Relaxed structures: AuPbO2

Superlattices of AuPbO2 and AuAlO2 were built with (0001) interfaces. Each has n planes of Pb and then n of Al, and n was varied. Indices refer to the conventional cell of the ordered crystal (P63/mmc). Each stands free: its atoms and lattice relaxed, so the two kinds of layer share one in-plane lattice. The two pure crystals are given unstrained, in the same structure.

AuPbO2 (P63/mmc), unstable to distortion according to a learned potential, relaxed in PBE (Quantum ESPRESSO):
{"group": "P6_3/mmc", "cell": {"a": 3.758, "c": 12.414}, "sites": [["Au", "2c", "1/3", "2/3", 0.25], ["O", "4f", "1/3", "2/3", 0.09], ["Pb", "2a", 0, 0, 0]]}
